La3Ti2N6 (I4/mmm)

The starting structure is a calculated one, made by putting other elements into a structure from the Materials Project or the Crystallography Open Database and relaxing it with the learned potential PET-OMat.

Method
We optimised the atoms and lattice with plane-wave r2SCAN in our DFT code, keeping the symmetry. We then ran the hybrid HSE06 (our DFT code) on the result. For comparison we relaxed it with PBEsol (our DFT code) and the machine-learned potential SevenNet-0.

Computing times, on virtual CPUs of a shared AMD EPYC server
Method | k-points | One run
r2SCAN (our DFT code) | 8×8×8 | 62 s on 1 CPU
r2SCAN (VASP) | 8×8×8 | not given
PBEsol (our DFT code) | 8×8×8 | 47 s on 1 CPU
r2SCAN+SOC (our DFT code) | 8×8×8 | 95 s on 2 CPUs
OFR2 (VASP) | 8×8×8 | not given
HSE06 (our DFT code) | 8×8×8 | 68 s on 12 CPUs
HISS (our DFT code) | 8×8×8 | 63 s on 12 CPUs
SevenNet-0 | n/a | under 1 s on 1 CPU
One run is the wall time to compute the 11-atom cell from scratch, at fixed geometry with those k-points, plus any analysis of its bands, orbitals and charges, which differs between methods.

HSE06 tends to make a metal's bands too wide and its moments too large, so a GGA is often nearer to measurement. The density of states is a broadened average over interpolated bands, and can be 20% or more from the value at the Fermi level itself.

Properties
Formation energy (eV/atom): r2SCAN gives −1.637, PBEsol gives −1.519, SevenNet-0 gives −1.494
Volume per atom (Å³): r2SCAN gives 14.55, PBEsol gives 14.17, SevenNet-0 gives 14.67
Bulk modulus (GPa): PBEsol gives 167, SevenNet-0 gives 148
Density of states within 0.4 eV of E_F (states/eV per atom): r2SCAN gives 0.30, HSE06 gives 0.20, PBEsol gives 0.32
Shear modulus (GPa): PBEsol gives 77, SevenNet-0 gives 54
Debye temperature from elasticity (K): PBEsol gives 478, SevenNet-0 gives 403

It has no band gap in r2SCAN, and the states at the Fermi level are mainly N p. It has none in HSE06 or HISS either.

Stability
At 0 K, PBEsol finds no imaginary vibration at the zone centre.

Structure
{"space_group": "I4/mmm (No. 139)", "abc_angstrom": [3.957, 3.957, 20.435], "angles": [90, 90, 90], "sites": [["N", "4e", 0, 0, 0.3038], ["N", "8g", 0, 0.5, 0.0838], ["Ti", "4e", 0, 0, 0.3964], ["La", "2a", 0, 0, 0], ["La", "4e", 0, 0, 0.1821]]}